Computed properties of Zr5Ni (P63/mmc)

Zr5Ni was modelled from Ti5Ni (P63/mmc) by replacing Ti by Zr.

Method
The geometry is from r2SCAN (VASP, 450 eV cutoff) under symmetry constraints. Values from PBEsol (VASP) and the machine-learned potential MACE-MPA-0 follow a separate relaxation.

Computing times, on virtual CPUs of a shared Intel Xeon server
Method | k-points | One run
r2SCAN (VASP) | 6×6×4 | 2.5 min on 12 CPUs
PBEsol (VASP) | 6×6×4 | 2 min on 4 CPUs
MACE-MPA-0 | n/a | under 1 s on 1 CPU
One run is the wall time to compute the 12-atom cell from scratch, at fixed geometry with those k-points, plus any analysis of its bands, orbitals and charges, which differs between methods.

A machine-learned potential finds that this structure, once disturbed, distorts and gains at least 10 meV per atom. The properties listed below are for a state with no moment on Ni. The density of states is a broadened average over interpolated bands, and can be 20% or more from the value at the Fermi level itself.

Structure
The crystal is hexagonal (P63/mmc). Its primitive cell in extended XYZ format, in Å:
12
Lattice="6.0771 0 0 -3.0386 5.2629 0 0 0 7.9322" pbc="T T T"
Zr 0 3.509 0.546
Zr 3.039 1.754 7.386
Zr 3.039 1.754 4.512
Zr 0 3.509 3.42
Zr 3.039 3.516 1.983
Zr 0 1.747 5.949
Zr -1.526 4.389 5.949
Zr 4.564 0.874 1.983
Zr 1.513 0.874 1.983
Zr 1.526 4.389 5.949
Ni 0 0 0
Ni 0 0 3.966

Properties
Method | Formation energy (eV/atom) | Volume per atom (Å³) | Bulk modulus (GPa) | Density of states within 0.4 eV of E_F (states/eV per atom)
r2SCAN | −0.096 | 21.14 | n/a | 0.88
PBEsol | −0.102 | 20.42 | n/a | 0.96
MACE-MPA-0 | −0.053 | 20.93 | 93 | n/a

It has no band gap in r2SCAN, and the states at the Fermi level are mainly Zr d.

Stability
At 0 K, MACE-MPA-0 finds it unstable, with imaginary vibration at the zone centre (down to 62i cm⁻¹).